Relaxed structures: TaRu5

One point defect at a time was put into TaRu5: Ta-on-Ru antisite (next to 10 Ru and 2 Ta); Ta vacancy; Ru-on-Ta antisite. The perfect cell has 36 atoms. Its lattice was held, and the atoms relaxed.

TaRu5 (C2/c), relaxed in r2SCAN:
{"group": "C2/c", "cell": {"a": 8.2, "b": 4.734, "c": 9.206, "beta": 107.27}, "sites": [["Ru", "4e", 0, 0.4197, 0.25], ["Ru", "8f", 0.0858, 0.2501, 0.008], ["Ru", "8f", 0.1652, 0.0847, 0.75], ["Ta", "4d", 0.25, 0.25, 0.5]]}

TaRu5 (C2/c), relaxed in PBEsol:
{"group": "C2/c", "cell": {"a": 8.163, "b": 4.713, "c": 9.162, "beta": 107.28}, "sites": [["Ru", "4e", 0, 0.4196, 0.25], ["Ru", "8f", 0.0854, 0.2501, 0.0067], ["Ru", "8f", 0.1652, 0.0847, 0.75], ["Ta", "4d", 0.25, 0.25, 0.5]]}

A neutral Ta-on-Ru antisite (next to 10 Ru and 2 Ta) in TaRu5 (C2/c), 36-atom cell, relaxed in r2SCAN:
36
Lattice="0 8.1999 0 -7.1014 4.1 0 0 -2.7333 8.7912" pbc="T T T"
Ru -4.735 2.746 0.038
Ru -0.015 2.727 0.111
Ru -2.384 6.825 0.068
Ta -0.038 8.14 0.108
Ru -0.815 1.374 2.206
Ru -3.139 2.714 2.192
Ru -5.51 4.117 2.195
Ru -0.776 4.123 2.208
Ru -3.177 5.466 2.191
Ru -5.511 6.824 2.193
Ru -0.796 6.814 2.212
Ru -3.162 8.207 2.198
Ru -5.528 9.566 2.189
Ta -4.649 2.726 4.288
Ru -7.081 4.11 4.294
Ru -2.349 4.12 4.329
Ru -4.754 8.189 4.337
Ta -0.007 2.726 4.407
Ta -2.355 6.837 4.412
Ru -7.073 9.551 4.41
Ru -2.351 1.352 4.465
Ru -4.747 5.462 4.486
Ru -1.609 0.023 6.596
Ru -3.958 1.349 6.582
Ta -6.356 2.815 6.592
Ru -1.591 2.754 6.595
Ru -3.925 4.103 6.57
Ru -6.32 5.506 6.598
Ru -1.586 5.453 6.61
Ru -3.95 6.845 6.59
Ru -6.29 8.204 6.609
Ru -7.099 6.818 8.724
Ru -2.36 6.822 8.701
Ta -2.359 1.362 8.787
Ru -4.728 2.714 8.772
Ta -4.742 5.448 8.775

A neutral Ta-on-Ru antisite (next to 10 Ru and 2 Ta) in TaRu5 (C2/c), 36-atom cell, relaxed in PBEsol:
36
Lattice="0 8.1634 0 -7.0697 4.0817 0 0 -2.7211 8.7487" pbc="T T T"
Ru -4.715 2.732 0.032
Ru -0.013 2.717 0.099
Ru -2.371 6.794 0.057
Ta -0.035 8.109 0.098
Ru -0.809 1.368 2.196
Ru -3.128 2.703 2.183
Ru -5.487 4.099 2.185
Ru -0.774 4.102 2.195
Ru -3.161 5.442 2.182
Ru -5.486 6.793 2.183
Ru -0.79 6.785 2.198
Ru -3.146 8.17 2.188
Ru -5.505 9.523 2.178
Ta -4.637 2.716 4.276
Ru -7.054 4.093 4.285
Ru -2.341 4.098 4.318
Ru -4.729 8.157 4.324
Ru -2.342 1.348 4.43
Ta -0.005 2.716 4.386
Ta -2.345 6.806 4.39
Ru -7.048 9.507 4.379
Ru -4.723 5.437 4.451
Ru -3.905 4.087 6.541
Ru -1.599 0.021 6.564
Ru -3.937 1.342 6.551
Ru -1.583 2.741 6.563
Ta -6.323 2.792 6.561
Ru -1.583 5.428 6.576
Ru -6.292 5.478 6.565
Ru -3.933 6.814 6.559
Ru -6.263 8.165 6.574
Ta -2.351 1.355 8.744
Ru -4.703 2.705 8.739
Ta -4.719 5.427 8.734
Ru -7.068 6.788 8.694
Ru -2.349 6.793 8.675

A neutral Ta vacancy in TaRu5 (C2/c), 36-atom cell, relaxed in r2SCAN:
{"group": "P-1", "cell": {"a": 8.2, "b": 8.2, "c": 9.206, "alpha": 98.54, "beta": 98.54, "gamma": 120.0}, "sites": [["Ru", "2i", 0.0001, 0.6795, 0.0077], ["Ru", "2i", 0.0241, 0.8054, 0.7554], ["Ru", "2i", 0.0245, 0.4704, 0.7494], ["Ru", "2i", 0.0309, 0.1344, 0.754], ["Ru", "2i", 0.1646, 0.1676, 0.4977], ["Ru", "2i", 0.1682, 0.5032, 0.5117], ["Ru", "2i", 0.2993, 0.1869, 0.2448], ["Ru", "2i", 0.3035, 0.528, 0.2501], ["Ru", "2i", 0.3076, 0.8633, 0.2506], ["Ru", "2i", 0.3204, 0.9982, 0.9923], ["Ru", "2i", 0.332, 0.3305, 0.0077], ["Ru", "2i", 0.3611, 0.4714, 0.7494], ["Ru", "2i", 0.3612, 0.8072, 0.7498], ["Ru", "2i", 0.3615, 0.141, 0.7483], ["Ru", "2i", 0.4975, 0.8295, 0.4984], ["Ta", "1h", 0.5, 0.5, 0.5], ["Ta", "2i", 0.165, 0.8352, 0.5], ["Ta", "2i", 0.3311, 0.6678, 0.0013]]}

A neutral Ta vacancy in TaRu5 (C2/c), 36-atom cell, relaxed in PBEsol:
{"group": "P-1", "cell": {"a": 8.163, "b": 8.163, "c": 9.162, "alpha": 81.46, "beta": 72.72, "gamma": 60.0}, "sites": [["Ru", "2i", 0.0016, 0.6755, 0.9934], ["Ru", "2i", 0.1346, 0.896, 0.2457], ["Ru", "2i", 0.1369, 0.5557, 0.2506], ["Ru", "2i", 0.1407, 0.2206, 0.2515], ["Ru", "2i", 0.1674, 0.9979, 0.5013], ["Ru", "2i", 0.1693, 0.3322, 0.4988], ["Ru", "2i", 0.1869, 0.1122, 0.7551], ["Ru", "2i", 0.1932, 0.4453, 0.75], ["Ru", "2i", 0.1943, 0.7816, 0.755], ["Ru", "2i", 0.3229, 0.6766, 0.0063], ["Ru", "2i", 0.3298, 0.0008, 0.9936], ["Ru", "2i", 0.471, 0.5543, 0.2503], ["Ru", "2i", 0.4715, 0.8896, 0.2504], ["Ru", "2i", 0.4722, 0.2242, 0.2503], ["Ru", "2i", 0.4978, 0.3344, 0.509], ["Ta", "1f", 0.5, 0, 0.5], ["Ta", "2i", 0.1655, 0.6698, 0.5], ["Ta", "2i", 0.3325, 0.3355, 0.0011]]}

A neutral Ru-on-Ta antisite in TaRu5 (C2/c), 36-atom cell, relaxed in r2SCAN:
{"group": "P-1", "cell": {"a": 8.2, "b": 8.2, "c": 9.206, "alpha": 98.54, "beta": 98.54, "gamma": 120.0}, "sites": [["Ru", "1a", 0, 0, 0], ["Ru", "2i", 0.0014, 0.6785, 0.0081], ["Ru", "2i", 0.0246, 0.8019, 0.7523], ["Ru", "2i", 0.0256, 0.4709, 0.7501], ["Ru", "2i", 0.0324, 0.1392, 0.7516], ["Ru", "2i", 0.163, 0.1652, 0.4943], ["Ru", "2i", 0.1672, 0.5003, 0.5083], ["Ru", "2i", 0.3039, 0.5284, 0.2494], ["Ru", "2i", 0.3046, 0.1892, 0.247], ["Ru", "2i", 0.3083, 0.8625, 0.2495], ["Ru", "2i", 0.3207, 0.9969, 0.9911], ["Ru", "2i", 0.3283, 0.3269, 0.0082], ["Ru", "2i", 0.3615, 0.4714, 0.7496], ["Ru", "2i", 0.3616, 0.8072, 0.7504], ["Ru", "2i", 0.3621, 0.1417, 0.7495], ["Ru", "2i", 0.4991, 0.8303, 0.4972], ["Ta", "1h", 0.5, 0.5, 0.5], ["Ta", "2i", 0.1681, 0.8344, 0.4999], ["Ta", "2i", 0.3322, 0.6662, 0.9996]]}

A neutral Ru-on-Ta antisite in TaRu5 (C2/c), 36-atom cell, relaxed in PBEsol:
{"group": "P-1", "cell": {"a": 8.163, "b": 8.163, "c": 9.162, "alpha": 81.46, "beta": 72.72, "gamma": 60.0}, "sites": [["Ru", "1a", 0, 0, 0], ["Ru", "2i", 0.0027, 0.6757, 0.9924], ["Ru", "2i", 0.1376, 0.5545, 0.2494], ["Ru", "2i", 0.1392, 0.8928, 0.2483], ["Ru", "2i", 0.1415, 0.2205, 0.2503], ["Ru", "2i", 0.1654, 0.9985, 0.5045], ["Ru", "2i", 0.1689, 0.3317, 0.4978], ["Ru", "2i", 0.1895, 0.115, 0.7529], ["Ru", "2i", 0.1928, 0.4452, 0.7507], ["Ru", "2i", 0.1976, 0.7776, 0.7522], ["Ru", "2i", 0.3223, 0.6764, 0.0067], ["Ru", "2i", 0.3269, 0.0011, 0.9931], ["Ru", "2i", 0.4713, 0.5545, 0.2497], ["Ru", "2i", 0.4714, 0.8899, 0.2501], ["Ru", "2i", 0.4718, 0.2243, 0.2495], ["Ru", "2i", 0.4995, 0.3331, 0.5069], ["Ta", "1f", 0.5, 0, 0.5], ["Ta", "2i", 0.166, 0.6664, 0.4999], ["Ta", "2i", 0.3337, 0.3338, 0.9997]]}
